Relaxed structures from a DFT study of Ir on In's site in ZnInGaO4 (R3m)

They can include metastable forms and reference structures, such as a clean host or a free molecule. Learned potentials proposed many of the starting structures, and made any amorphous part.

A periodic cell (Ga9In8IrO36Zn9), relaxed in r2SCAN:
63
Lattice="-4.966 -8.6013 0 4.966 -8.6013 0 -1.6553 -4.7785 8.5883" pbc="T T T"
Zn -4.964 -8.603 0.014
Zn -0.003 -5.735 0.003
O 0.015 -15.267 0.538
O -1.648 -12.422 0.549
O -3.292 -9.569 0.548
O 0.002 -9.567 0.549
O 3.297 -9.583 0.54
O 1.665 -12.431 0.578
O -1.675 -6.688 0.556
O 1.664 -6.698 0.557
O -0.011 -3.808 0.556
O 0.001 -17.202 2.405
Ga 0.006 -15.306 2.525
O -1.639 -14.338 2.524
Ga -1.647 -12.421 2.52
Ga 1.657 -12.423 2.537
O -3.305 -11.46 2.53
O 0.005 -11.47 2.512
Ga 0.002 -9.565 2.52
Ga 3.328 -9.553 2.527
Ga -3.322 -9.549 2.528
O -1.659 -8.608 2.529
O 1.667 -8.613 2.527
Ga -1.662 -6.689 2.528
Ga 1.659 -6.691 2.525
O -0.001 -5.733 2.483
Ga -0.003 -3.816 2.528
O 1.644 -14.339 2.561
O 3.309 -11.455 2.56
O -1.573 -18.106 4.505
O -0.004 -15.385 4.502
O -3.323 -15.283 4.471
O -4.962 -12.44 4.48
O -1.65 -12.422 4.474
O 1.651 -12.42 4.486
O 0.001 -9.563 4.475
O -3.389 -9.512 4.503
O -1.639 -6.685 4.48
In -1.651 -14.344 5.533
In 1.653 -14.344 5.535
In -3.311 -11.461 5.536
In 3.318 -11.461 5.537
In -1.662 -8.603 5.537
In 1.665 -8.6 5.532
Ir 0.004 -17.2 5.559
In 0 -11.468 5.558
In -0.001 -5.733 5.563
O -1.596 -16.281 6.569
O -3.305 -13.377 6.609
O -0.002 -13.383 6.6
O -1.656 -10.512 6.617
O 1.657 -10.508 6.601
O -4.962 -10.445 6.563
O -3.365 -7.68 6.565
O 0.002 -7.651 6.609
O -1.658 -4.776 6.624
Zn 0 -19.093 8.537
Zn 1.637 -16.258 8.539
Zn -1.632 -16.263 8.552
Zn -3.308 -13.382 8.577
Zn 0.003 -13.39 8.567
Zn 1.663 -10.514 8.569
Zn 0.002 -7.648 8.576

A periodic cell (Ga9In8IrO36Zn9, charge +2, atomic moments summing to 1.9 μB), relaxed in r2SCAN:
63
Lattice="-4.966 -8.6013 0 4.966 -8.6013 0 -1.6553 -4.7785 8.5883" pbc="T T T"
Zn 0.022 -11.482 0.025
Zn -0.002 -5.733 0.009
O 0.019 -15.262 0.494
O -1.657 -12.432 0.546
O -3.288 -9.57 0.525
O 0.005 -9.553 0.546
O 3.295 -9.588 0.497
O 1.676 -12.438 0.586
O -1.674 -6.683 0.571
O 1.664 -6.697 0.556
O -0.013 -3.81 0.57
O -0.002 -17.201 2.39
Ga 0.003 -15.312 2.457
Ga -1.645 -12.423 2.514
Ga 1.652 -12.422 2.542
O 0.004 -11.47 2.487
Ga 0.004 -9.565 2.515
Ga -3.324 -9.548 2.473
Ga 3.329 -9.548 2.461
Ga -1.667 -6.694 2.544
Ga 1.664 -6.694 2.529
O -0.001 -5.731 2.544
Ga -0.001 -3.808 2.543
O -1.624 -14.351 2.557
O 1.625 -14.35 2.599
O -3.304 -11.447 2.572
O 3.308 -11.436 2.594
O -1.669 -8.614 2.57
O 1.683 -8.619 2.559
O -1.496 -18.05 4.517
O -0.012 -15.492 4.518
O -3.295 -15.298 4.505
O -4.965 -12.395 4.521
O -1.635 -12.421 4.471
O 1.638 -12.415 4.485
O 0.005 -9.577 4.472
O -3.458 -9.468 4.508
O -1.675 -6.702 4.521
Ir 0.002 -17.204 5.544
In -1.669 -14.32 5.523
In 1.665 -14.316 5.519
In -3.285 -11.482 5.513
In 3.296 -11.485 5.519
In -1.63 -8.613 5.517
In 1.635 -8.598 5.521
In -0.004 -11.467 5.552
In 0.001 -5.733 5.572
O -1.509 -16.334 6.58
O -3.304 -13.367 6.606
O 0 -13.427 6.565
O -1.688 -10.495 6.6
O 1.693 -10.49 6.567
O -4.954 -10.319 6.557
O -3.464 -7.749 6.56
O -0.004 -7.655 6.606
O -1.662 -4.772 6.608
Zn -0.002 -13.384 8.548
Zn 1.655 -10.511 8.549
Zn -3.303 -13.373 8.574
Zn -4.952 -10.489 8.575
Zn -3.324 -7.67 8.576
Zn -0.001 -7.656 8.573
Zn -1.648 -4.784 8.578

A periodic cell (Ga9In8IrO36Zn9, charge +4), relaxed in r2SCAN:
63
Lattice="-4.966 -8.6013 0 4.966 -8.6013 0 -1.6553 -4.7785 8.5883" pbc="T T T"
Zn -3.288 -5.714 0.009
Zn -0.003 -5.732 0.007
Zn -1.663 -2.895 0.008
Zn 0.021 -11.482 0.081
O 0.016 -15.253 0.479
O -1.672 -12.434 0.533
O -3.284 -9.574 0.498
O 3.287 -9.589 0.481
O 0.002 -9.54 0.533
O 1.665 -6.699 0.533
O 1.689 -12.446 0.59
O -1.667 -6.683 0.573
O -0.01 -3.815 0.57
O -0.004 -17.198 2.342
Ga 0.002 -15.307 2.447
O 0.003 -11.47 2.435
Ga -3.323 -9.548 2.448
Ga -1.651 -12.423 2.513
Ga 0.001 -9.561 2.514
Ga 3.326 -9.549 2.451
Ga -1.668 -6.697 2.549
Ga 1.675 -6.701 2.531
Ga 0.001 -3.806 2.546
O -1.623 -14.355 2.556
O 1.621 -14.355 2.608
Ga 1.654 -12.423 2.553
O -3.307 -11.439 2.581
O 3.311 -11.429 2.598
O -1.677 -8.617 2.579
O 1.687 -8.619 2.561
O 0.011 -5.738 2.557
O -1.458 -18.032 4.525
O -0.011 -15.535 4.528
O -3.272 -15.311 4.525
O -4.969 -12.385 4.535
O -1.623 -12.416 4.465
O 1.631 -12.409 4.49
O 0.005 -9.59 4.466
O -3.51 -9.437 4.511
O -1.684 -6.705 4.536
In -1.671 -14.31 5.521
In 1.671 -14.31 5.517
In -3.28 -11.485 5.493
In 3.292 -11.49 5.518
In -1.625 -8.615 5.499
In 1.627 -8.602 5.515
Ir 0 -17.205 5.575
In -0.006 -11.466 5.552
In 0.001 -5.733 5.6
O -1.461 -16.36 6.602
O -3.297 -13.357 6.598
O -0.002 -13.448 6.558
O -1.712 -10.481 6.59
O 1.708 -10.477 6.559
O -4.952 -10.283 6.586
O -3.5 -7.771 6.585
O -0.008 -7.666 6.597
O -1.667 -4.768 6.619
Zn -0.008 -13.387 8.544
Zn 1.655 -10.503 8.544
Zn -3.302 -13.367 8.561
Zn -0.008 -7.66 8.559
Zn -1.652 -4.78 8.584

A periodic cell (Ga9In8IrO36Zn9, charge +4, atomic moments summing to 3.7 μB), relaxed in r2SCAN:
63
Lattice="-4.966 -8.6013 0 4.966 -8.6013 0 -1.6553 -4.7785 8.5883" pbc="T T T"
Zn -3.293 -5.712 0.01
Zn -0.007 -5.73 0.008
Zn -1.666 -2.894 0.014
Zn 0.016 -11.478 0.086
O 0.019 -15.256 0.471
O -1.67 -12.434 0.53
O -3.281 -9.574 0.497
O 3.29 -9.591 0.472
O 0.002 -9.54 0.529
O 1.666 -6.697 0.54
O 1.683 -12.443 0.578
O -1.669 -6.686 0.568
O -0.008 -3.813 0.567
O -0.002 -17.201 2.34
O 0.006 -11.471 2.43
Ga 0.001 -15.31 2.453
O -1.622 -14.352 2.543
Ga -1.649 -12.421 2.527
Ga 0.001 -9.564 2.527
Ga -3.325 -9.548 2.465
Ga 3.329 -9.548 2.455
O 1.686 -8.623 2.547
Ga 1.67 -6.698 2.539
O 0.006 -5.737 2.544
O 1.624 -14.354 2.589
Ga 1.654 -12.423 2.565
O -3.306 -11.438 2.569
O 3.312 -11.432 2.582
O -1.677 -8.619 2.566
Ga -1.665 -6.697 2.561
Ga 0.002 -3.81 2.56
O -1.457 -18.035 4.522
O -0.009 -15.526 4.522
O -3.271 -15.314 4.524
O -4.965 -12.388 4.535
O -1.625 -12.413 4.468
O 1.633 -12.408 4.491
O 0.004 -9.59 4.469
O -3.51 -9.441 4.517
O -1.684 -6.71 4.536
In -1.667 -14.306 5.517
In 1.668 -14.307 5.518
In -3.281 -11.491 5.506
In 3.294 -11.491 5.522
In -1.62 -8.616 5.51
In 1.624 -8.606 5.515
Ir -0.006 -17.199 5.576
In -0.005 -11.466 5.564
In 0.004 -5.735 5.586
O -1.455 -16.362 6.605
O -3.297 -13.367 6.607
O -0.003 -13.44 6.563
O -1.71 -10.481 6.595
O 1.705 -10.478 6.564
O -4.954 -10.287 6.578
O -3.501 -7.768 6.579
O -0.002 -7.662 6.606
O -1.663 -4.773 6.615
Zn -0.008 -13.376 8.54
Zn 1.647 -10.506 8.542
Zn -3.303 -13.362 8.563
Zn -0.01 -7.66 8.562
Zn -1.656 -4.778 8.571

A periodic cell (Ga9In8IrO36Zn9, charge +1, atomic moments summing to 1 μB), relaxed in r2SCAN:
63
Lattice="-4.966 -8.6013 0 4.966 -8.6013 0 -1.6553 -4.7785 8.5883" pbc="T T T"
Zn -4.955 -8.608 0.005
Zn -0.003 -5.733 0.008
O 0.018 -15.267 0.518
O -1.654 -12.433 0.548
O -3.284 -9.573 0.541
O 0.008 -9.556 0.548
O 3.299 -9.586 0.518
O 1.668 -12.433 0.581
O -1.682 -6.68 0.563
O 1.665 -6.697 0.558
O -0.021 -3.805 0.563
O 0.007 -17.206 2.398
Ga 0.005 -15.314 2.49
O -1.629 -14.35 2.544
Ga -1.644 -12.428 2.517
Ga 1.652 -12.421 2.538
O -3.305 -11.463 2.549
O 0.003 -11.469 2.498
Ga -3.313 -9.554 2.507
Ga 0.009 -9.564 2.516
Ga 3.333 -9.549 2.491
O -1.656 -8.607 2.548
O 1.682 -8.616 2.544
Ga -1.667 -6.689 2.537
Ga 1.66 -6.692 2.53
O -0.006 -5.73 2.507
Ga -0.005 -3.812 2.536
O 1.63 -14.344 2.589
O 3.306 -11.441 2.587
O -1.533 -18.048 4.513
O -0.035 -15.451 4.513
O -3.327 -15.282 4.485
O -4.973 -12.414 4.504
O -1.638 -12.428 4.473
O 1.646 -12.418 4.484
O 0.012 -9.569 4.473
O -3.396 -9.506 4.502
O -1.667 -6.689 4.505
Ir 0.002 -17.204 5.538
In -1.669 -14.336 5.536
In 1.657 -14.33 5.523
In -3.29 -11.47 5.519
In 3.308 -11.471 5.524
In -1.642 -8.617 5.52
In 1.65 -8.588 5.536
In 0.002 -11.468 5.555
In -0.005 -5.731 5.571
O -1.576 -16.291 6.576
O -3.309 -13.364 6.611
O 0.01 -13.41 6.578
O -1.656 -10.511 6.613
O 1.688 -10.504 6.578
O -4.934 -10.364 6.553
O -3.423 -7.746 6.554
O -0.011 -7.652 6.611
O -1.663 -4.773 6.619
Zn 0.001 -19.089 8.554
Zn -1.639 -16.258 8.577
Zn 1.634 -16.262 8.555
Zn -3.303 -13.374 8.579
Zn 0.004 -13.385 8.554
Zn 1.659 -10.515 8.555
Zn -0.002 -7.656 8.578

A periodic cell (Ga9In8IrO36Zn9, charge +3, atomic moments summing to 2.8 μB), relaxed in r2SCAN:
63
Lattice="-4.966 -8.6013 0 4.966 -8.6013 0 -1.6553 -4.7785 8.5883" pbc="T T T"
Zn -3.29 -5.715 0.011
Zn -0.002 -5.733 0.008
Zn -1.663 -2.895 0.013
Zn 0.016 -11.479 0.075
O 0.017 -15.257 0.482
O -1.666 -12.436 0.542
O -3.286 -9.572 0.503
O 3.29 -9.589 0.482
O 0.005 -9.543 0.541
O 1.664 -6.697 0.548
O 1.681 -12.441 0.588
O -1.669 -6.683 0.576
O -0.011 -3.816 0.576
O -0.004 -17.198 2.366
Ga 0.002 -15.31 2.438
Ga -3.326 -9.547 2.439
Ga 3.329 -9.547 2.44
Ga -1.648 -12.421 2.511
Ga 1.653 -12.421 2.549
O 0.004 -11.47 2.462
Ga 0.001 -9.564 2.511
Ga -1.666 -6.698 2.547
Ga 1.671 -6.698 2.528
Ga 0.002 -3.808 2.546
O -1.621 -14.354 2.569
O 1.622 -14.354 2.609
O -3.307 -11.437 2.587
O 3.311 -11.429 2.604
O -1.679 -8.619 2.586
O 1.689 -8.621 2.571
O 0.006 -5.737 2.563
O -1.455 -18.035 4.527
O -0.008 -15.526 4.528
O -3.275 -15.311 4.522
O -4.965 -12.388 4.532
O -1.628 -12.414 4.465
O 1.633 -12.409 4.485
O 0.004 -9.587 4.465
O -3.509 -9.442 4.516
O -1.685 -6.709 4.533
In -1.668 -14.304 5.511
In 1.669 -14.306 5.513
In -3.28 -11.491 5.499
In 3.293 -11.492 5.515
In -1.62 -8.616 5.501
In 1.621 -8.605 5.509
Ir -0.001 -17.2 5.577
In -0.006 -11.465 5.551
In 0.001 -5.734 5.586
O -1.465 -16.357 6.596
O -3.298 -13.365 6.597
O -0.002 -13.438 6.553
O -1.71 -10.481 6.587
O 1.703 -10.48 6.554
O -4.954 -10.292 6.575
O -3.495 -7.765 6.576
O -0.005 -7.662 6.597
O -1.665 -4.771 6.603
Zn -0.005 -13.382 8.541
Zn 1.652 -10.508 8.542
Zn -3.302 -13.369 8.563
Zn -0.005 -7.659 8.562
Zn -1.649 -4.783 8.568

A periodic cell (Ga25In24IrO100Zn25), relaxed in r2SCAN:
175
Lattice="-8.2766 -4.7785 8.5883 0 9.557 8.5883 -8.2766 4.7785 -8.5883" pbc="T T T"
O -8.276 4.778 -6.17
Ga -9.916 3.829 -6.064
Ga -6.634 3.831 -6.063
Ga -8.274 6.673 -6.064
O -9.85 3.869 -4.088
O -6.7 3.868 -4.088
O -8.276 6.596 -4.088
In -9.924 1.924 -3.056
In -6.627 1.924 -3.056
In -11.571 4.777 -3.054
Ir -8.275 4.777 -3.055
In -4.98 4.777 -3.055
In -9.923 7.632 -3.054
In -6.628 7.632 -3.056
In -13.241 1.911 -3.047
In -3.312 1.912 -3.047
In -8.275 10.511 -3.047
O -11.586 2.866 -1.99
O -8.276 2.945 -2.03
O -4.966 2.866 -1.987
O -9.861 5.693 -2.028
O -6.689 5.694 -2.031
O -8.275 8.599 -1.99
Zn -8.276 2.891 -0.052
Zn -6.642 5.721 -0.052
Zn -11.586 2.866 -0.02
Zn -4.966 2.867 -0.017
Zn -9.909 5.72 -0.048
Zn -8.276 8.6 -0.02
O -9.92 1.919 0.537
O -6.632 1.918 0.538
O -11.574 4.783 0.537
O -4.977 4.784 0.538
O -9.93 7.632 0.537
O -6.622 7.631 0.537
O -13.244 1.91 0.555
O -3.307 1.909 0.555
O -8.274 4.777 0.564
O -8.276 10.515 0.555
Ga -11.589 -0.956 2.519
Ga -8.275 -0.955 2.519
Ga -4.961 -0.956 2.52
O -13.252 -0.007 2.523
O -9.932 0.002 2.498
O -6.617 0.001 2.499
O -3.297 -0.007 2.523
Ga -13.242 1.91 2.525
Ga -9.928 1.913 2.514
Ga -6.622 1.912 2.515
Ga -3.307 1.91 2.524
O -14.906 2.86 2.523
O -11.583 2.867 2.493
O -8.274 2.866 2.511
O -4.965 2.867 2.494
O -1.642 2.859 2.523
Ga -14.897 4.775 2.519
Ga -11.582 4.779 2.514
Ga -8.275 4.778 2.527
Ga -4.967 4.779 2.515
Ga -1.652 4.775 2.52
O -13.239 5.73 2.498
O -9.929 5.733 2.509
O -6.619 5.733 2.51
O -3.31 5.73 2.499
Ga -13.24 7.644 2.519
Ga -9.93 7.641 2.514
Ga -6.62 7.642 2.514
Ga -3.31 7.644 2.519
O -11.582 8.601 2.498
O -8.275 8.598 2.493
O -4.967 8.601 2.498
Ga -11.584 10.514 2.519
Ga -8.275 10.514 2.525
Ga -4.967 10.514 2.519
O -9.929 11.48 2.523
O -6.62 11.481 2.523
O -11.591 -0.957 4.468
O -8.275 -0.954 4.468
O -4.959 -0.957 4.468
O -13.233 1.915 4.471
O -9.933 1.91 4.469
O -6.618 1.91 4.47
O -3.318 1.915 4.47
O -14.9 4.774 4.468
O -11.588 4.777 4.469
O -8.276 4.778 4.478
O -4.963 4.776 4.47
O -1.651 4.773 4.468
O -13.24 7.644 4.468
O -9.931 7.647 4.469
O -6.621 7.647 4.469
O -3.312 7.644 4.468
O -11.585 10.517 4.468
O -8.275 10.502 4.471
O -4.967 10.517 4.468
In -8.276 -2.867 5.543
In -9.936 0 5.542
In -6.615 0 5.543
In -11.585 2.867 5.546
In -8.275 2.864 5.544
In -4.965 2.866 5.547
In -13.243 5.729 5.542
In -9.933 5.734 5.544
In -6.618 5.734 5.544
In -3.308 5.729 5.543
In -14.896 8.6 5.543
In -11.583 8.604 5.542
In -8.276 8.599 5.546
In -4.968 8.604 5.542
In -1.656 8.6 5.543
O -9.933 -1.911 6.6
O -6.618 -1.911 6.6
O -11.599 0.953 6.603
O -8.275 0.952 6.604
O -4.952 0.952 6.603
O -13.25 3.813 6.602
O -9.931 3.822 6.605
O -6.62 3.822 6.605
O -3.301 3.813 6.603
O -14.897 6.687 6.6
O -11.589 6.691 6.604
O -8.276 6.689 6.605
O -4.962 6.691 6.604
O -1.654 6.687 6.6
O -13.24 9.557 6.6
O -9.927 9.567 6.602
O -6.625 9.568 6.603
O -3.312 9.557 6.6
Zn -9.929 -1.914 8.569
Zn -6.622 -1.914 8.569
Zn -11.589 0.954 8.572
Zn -8.276 0.952 8.574
Zn -4.963 0.955 8.572
Zn -13.244 3.82 8.571
Zn -9.931 3.822 8.573
Zn -6.621 3.823 8.573
Zn -3.308 3.821 8.572
Zn -14.898 6.692 8.569
Zn -11.589 6.691 8.573
Zn -8.276 6.689 8.573
Zn -4.963 6.691 8.574
Zn -1.654 6.691 8.569
Zn -13.244 9.556 8.569
Zn -9.93 9.559 8.571
Zn -6.621 9.559 8.572
Zn -3.308 9.556 8.569
O -8.276 -2.858 9.131
O -9.934 -0.005 9.139
O -6.618 -0.005 9.139
O -11.586 2.866 9.137
O -8.276 2.865 9.137
O -4.966 2.867 9.137
O -13.247 5.733 9.138
O -9.933 5.734 9.137
O -6.619 5.734 9.137
O -3.305 5.734 9.139
O -14.889 8.596 9.132
O -11.589 8.606 9.138
O -8.276 8.601 9.137
O -4.963 8.605 9.139
O -1.663 8.596 9.131
O -8.274 0.955 11.088
Ga -8.275 2.866 11.107
O -9.93 3.822 11.089
O -6.619 3.822 11.089
Ga -9.93 5.734 11.107
Ga -6.62 5.734 11.107
O -11.586 6.689 11.087
O -8.275 6.689 11.089
O -4.963 6.689 11.088
O -8.276 2.867 13.057
O -9.931 5.734 13.057
O -6.621 5.733 13.057
O -8.276 4.778 15.19
Zn -8.276 4.778 17.165

A periodic cell (Ga25In24IrO100Zn25, charge +2, atomic moments summing to 1.9 μB), relaxed in r2SCAN:
175
Lattice="-8.2766 -4.7785 8.5883 0 9.557 8.5883 -8.2766 4.7785 -8.5883" pbc="T T T"
O -8.276 4.777 -6.168
Ga -9.909 3.834 -6.123
Ga -6.642 3.835 -6.119
Ga -8.274 6.66 -6.136
O -9.779 3.923 -4.064
O -6.77 3.92 -4.068
O -8.277 6.474 -4.057
In -13.253 1.904 -3.068
In -9.951 1.897 -3.066
In -6.599 1.898 -3.066
In -3.297 1.904 -3.067
In -11.603 4.777 -3.055
In -4.947 4.775 -3.057
In -9.944 7.656 -3.053
In -6.607 7.658 -3.055
In -8.275 10.519 -3.07
Ir -8.275 4.773 -3.03
O -11.553 2.879 -2.012
O -4.995 2.878 -2.01
O -8.274 3.076 -2.023
O -9.783 5.639 -2.013
O -6.769 5.637 -2.017
O -8.275 8.55 -2.018
Zn -11.594 2.862 -0.02
Zn -8.275 2.886 0.022
Zn -4.956 2.862 -0.018
Zn -9.916 5.728 0.016
Zn -6.634 5.728 0.014
Zn -8.275 8.608 -0.022
O -9.926 1.925 0.53
O -6.625 1.924 0.529
O -11.574 4.773 0.533
O -4.977 4.775 0.532
O -9.92 7.64 0.535
O -6.631 7.639 0.534
O -13.253 1.906 0.561
O -3.297 1.905 0.561
O -8.274 4.779 0.563
O -8.275 10.523 0.559
Ga -11.589 -0.958 2.517
Ga -8.274 -0.955 2.516
Ga -4.96 -0.958 2.517
O -9.936 0.005 2.492
O -6.612 0.006 2.493
Ga -13.255 1.902 2.528
Ga -9.933 1.911 2.522
Ga -6.617 1.912 2.522
Ga -3.295 1.902 2.528
O -11.601 2.855 2.507
O -8.275 2.864 2.495
O -4.948 2.856 2.504
Ga -14.9 4.772 2.518
Ga -11.586 4.775 2.523
Ga -8.275 4.779 2.539
Ga -4.964 4.774 2.523
Ga -1.649 4.772 2.518
O -13.24 5.722 2.495
O -9.932 5.736 2.497
O -6.617 5.736 2.498
O -3.309 5.722 2.496
Ga -13.24 7.643 2.517
Ga -9.928 7.649 2.524
Ga -6.622 7.649 2.524
Ga -3.309 7.642 2.517
O -11.578 8.603 2.494
O -8.274 8.625 2.514
O -4.971 8.603 2.494
Ga -11.586 10.515 2.515
Ga -8.274 10.531 2.527
Ga -4.963 10.515 2.515
O -13.273 -0.016 2.562
O -3.275 -0.016 2.56
O -14.931 2.84 2.568
O -1.618 2.84 2.565
O -9.926 11.503 2.566
O -6.622 11.502 2.565
O -11.592 -0.957 4.468
O -4.957 -0.956 4.468
O -8.275 -0.949 4.462
O -13.266 1.9 4.503
O -9.936 1.913 4.474
O -6.615 1.913 4.474
O -3.287 1.902 4.5
O -14.9 4.767 4.469
O -11.586 4.772 4.475
O -8.276 4.779 4.477
O -4.964 4.771 4.474
O -1.651 4.765 4.469
O -13.235 7.639 4.463
O -3.315 7.639 4.463
O -9.926 7.651 4.476
O -6.625 7.651 4.476
O -11.587 10.515 4.465
O -4.964 10.515 4.465
O -8.276 10.555 4.51
In -8.275 -2.869 5.517
In -9.925 0.003 5.54
In -6.625 0.004 5.54
In -13.235 5.734 5.541
In -3.316 5.734 5.54
In -14.897 8.598 5.517
In -11.586 8.593 5.542
In -4.965 8.593 5.541
In -1.654 8.598 5.517
In -11.575 2.872 5.561
In -8.275 2.867 5.553
In -4.976 2.872 5.562
In -9.93 5.734 5.555
In -6.621 5.733 5.553
In -8.276 8.592 5.562
O -9.936 -1.912 6.583
O -6.613 -1.912 6.583
O -4.948 0.95 6.609
O -11.603 0.95 6.608
O -8.275 0.951 6.61
O -13.252 3.809 6.61
O -9.929 3.823 6.612
O -6.622 3.823 6.612
O -3.298 3.808 6.611
O -14.901 6.679 6.584
O -11.589 6.691 6.61
O -8.275 6.69 6.611
O -4.962 6.69 6.61
O -1.65 6.678 6.583
O -13.239 9.56 6.585
O -9.925 9.579 6.606
O -6.626 9.579 6.606
O -3.312 9.559 6.585
Zn -9.933 -1.914 8.541
Zn -6.617 -1.913 8.54
Zn -14.898 6.688 8.543
Zn -1.653 6.687 8.542
Zn -13.242 9.558 8.544
Zn -3.309 9.558 8.544
Zn -8.275 0.947 8.579
Zn -11.58 0.953 8.584
Zn -4.97 0.953 8.584
Zn -13.238 3.826 8.586
Zn -9.929 3.822 8.581
Zn -6.622 3.822 8.581
Zn -3.312 3.826 8.586
Zn -11.591 6.693 8.579
Zn -8.275 6.687 8.58
Zn -4.96 6.693 8.579
Zn -9.933 9.553 8.583
Zn -6.617 9.553 8.582
O -8.275 -2.864 9.094
O -9.933 -0.025 9.145
O -6.618 -0.026 9.146
O -11.589 2.862 9.138
O -8.275 2.857 9.136
O -4.961 2.862 9.138
O -13.261 5.742 9.143
O -9.937 5.737 9.135
O -6.613 5.737 9.135
O -3.289 5.743 9.144
O -14.892 8.596 9.105
O -11.603 8.615 9.143
O -8.275 8.606 9.136
O -4.947 8.614 9.143
O -1.659 8.596 9.102
O -8.274 0.948 11.09
Ga -8.275 2.866 11.1
O -9.932 3.819 11.084
O -6.617 3.82 11.084
Ga -9.929 5.732 11.1
Ga -6.62 5.733 11.1
O -11.588 6.692 11.087
O -8.274 6.692 11.083
O -4.96 6.692 11.088
O -8.276 2.863 13.045
O -9.931 5.732 13.044
O -6.62 5.733 13.044
O -8.275 4.775 15.161
Zn -8.274 4.773 17.113

A periodic cell (Ga25In24IrO100Zn25, charge +1, atomic moments summing to 1 μB), relaxed in r2SCAN:
175
Lattice="-8.2766 -4.7785 8.5883 0 9.557 8.5883 -8.2766 4.7785 -8.5883" pbc="T T T"
O -8.266 4.773 -6.167
Ga -9.906 3.836 -6.103
Ga -6.627 3.826 -6.083
Ga -8.275 6.661 -6.104
O -9.802 3.931 -4.075
O -6.716 3.877 -4.086
O -8.305 6.524 -4.076
In -13.243 1.912 -3.058
In -9.931 1.916 -3.061
In -6.61 1.916 -3.063
In -3.302 1.906 -3.054
In -4.964 4.767 -3.064
In -6.625 7.642 -3.061
In -8.277 10.513 -3.057
In -11.586 4.79 -3.047
Ir -8.273 4.778 -3.037
In -9.941 7.639 -3.047
O -11.558 2.873 -2.007
O -4.965 2.867 -1.995
O -8.252 3.024 -2.032
O -6.744 5.634 -2.032
O -9.847 5.685 -2.02
O -8.267 8.573 -2.007
Zn -11.59 2.866 -0.024
Zn -8.283 2.897 -0.017
Zn -4.963 2.866 -0.019
Zn -9.925 5.73 -0.024
Zn -6.65 5.724 -0.016
Zn -8.277 8.604 -0.024
O -9.925 1.925 0.533
O -6.637 1.925 0.53
O -11.58 4.777 0.538
O -4.985 4.785 0.53
O -9.927 7.64 0.538
O -6.629 7.633 0.534
O -13.248 1.911 0.555
O -3.304 1.908 0.557
O -8.285 4.784 0.562
O -8.279 10.517 0.555
Ga -11.585 -0.957 2.516
Ga -8.273 -0.954 2.518
Ga -4.958 -0.955 2.519
O -13.254 -0.008 2.534
O -9.931 0.005 2.494
O -6.613 0.006 2.496
O -3.281 -0.013 2.537
Ga -13.251 1.907 2.525
Ga -9.932 1.913 2.518
Ga -6.623 1.915 2.516
Ga -3.304 1.908 2.525
O -14.922 2.849 2.544
O -1.629 2.848 2.537
O -11.596 2.861 2.504
O -8.278 2.869 2.504
O -4.962 2.865 2.489
Ga -14.902 4.774 2.518
Ga -11.587 4.777 2.519
Ga -8.28 4.781 2.532
Ga -4.969 4.778 2.516
Ga -1.652 4.771 2.519
O -13.243 5.728 2.499
O -9.935 5.736 2.504
O -6.623 5.735 2.504
O -3.312 5.724 2.497
Ga -13.242 7.645 2.52
Ga -9.931 7.647 2.519
Ga -6.623 7.645 2.518
Ga -3.31 7.642 2.518
O -11.582 8.605 2.499
O -8.275 8.612 2.504
O -4.97 8.599 2.494
Ga -11.585 10.518 2.518
Ga -8.277 10.522 2.525
Ga -4.964 10.512 2.516
O -9.928 11.498 2.544
O -6.62 11.483 2.534
O -11.588 -0.958 4.465
O -8.274 -0.951 4.466
O -4.952 -0.951 4.47
O -13.265 1.908 4.489
O -9.939 1.911 4.472
O -6.621 1.915 4.47
O -3.319 1.916 4.476
O -14.903 4.768 4.468
O -11.592 4.774 4.473
O -8.28 4.781 4.477
O -4.968 4.777 4.47
O -1.652 4.764 4.47
O -13.238 7.643 4.468
O -3.313 7.641 4.466
O -9.93 7.652 4.473
O -6.625 7.652 4.472
O -11.58 10.523 4.467
O -8.285 10.535 4.489
O -4.964 10.515 4.465
In -8.274 -2.867 5.531
In -9.931 0.002 5.541
In -6.62 0.005 5.54
In -8.28 2.867 5.547
In -13.241 5.731 5.543
In -9.934 5.736 5.549
In -6.623 5.737 5.547
In -3.315 5.731 5.54
In -14.896 8.6 5.531
In -11.584 8.602 5.543
In -4.967 8.599 5.541
In -1.654 8.599 5.531
In -11.588 2.867 5.552
In -4.974 2.872 5.551
In -8.277 8.602 5.552
O -9.93 -1.911 6.592
O -6.613 -1.908 6.59
O -11.608 0.949 6.602
O -8.278 0.954 6.607
O -4.956 0.955 6.609
O -13.26 3.805 6.606
O -9.936 3.823 6.607
O -6.625 3.825 6.608
O -3.305 3.814 6.609
O -14.9 6.683 6.592
O -11.591 6.692 6.607
O -8.278 6.694 6.607
O -4.965 6.692 6.607
O -1.654 6.681 6.59
O -13.238 9.562 6.592
O -9.925 9.581 6.606
O -6.626 9.578 6.602
O -3.311 9.555 6.593
Zn -9.932 -1.913 8.556
Zn -6.62 -1.912 8.554
Zn -11.588 0.953 8.575
Zn -8.279 0.952 8.576
Zn -4.97 0.956 8.58
Zn -13.242 3.821 8.578
Zn -9.931 3.822 8.577
Zn -6.623 3.824 8.577
Zn -3.313 3.826 8.58
Zn -14.898 6.688 8.558
Zn -11.588 6.691 8.576
Zn -8.276 6.689 8.576
Zn -4.963 6.694 8.576
Zn -1.655 6.689 8.554
Zn -13.241 9.558 8.558
Zn -9.93 9.558 8.578
Zn -6.62 9.559 8.574
Zn -3.309 9.558 8.557
O -8.274 -2.863 9.111
O -9.937 -0.013 9.141
O -6.621 -0.014 9.143
O -11.588 2.863 9.137
O -8.276 2.862 9.137
O -4.965 2.866 9.14
O -13.252 5.735 9.138
O -9.933 5.735 9.136
O -6.617 5.737 9.137
O -3.299 5.741 9.143
O -14.885 8.594 9.122
O -11.592 8.609 9.138
O -8.274 8.604 9.137
O -4.957 8.612 9.141
O -1.657 8.598 9.111
O -8.277 0.952 11.089
Ga -8.276 2.866 11.105
O -9.932 3.82 11.087
O -6.62 3.822 11.089
Ga -9.93 5.733 11.104
Ga -6.62 5.734 11.105
O -11.587 6.69 11.085
O -8.275 6.692 11.087
O -4.963 6.693 11.089
O -8.276 2.864 13.052
O -9.929 5.733 13.052
O -6.618 5.735 13.052
O -8.273 4.777 15.177
Zn -8.268 4.774 17.138
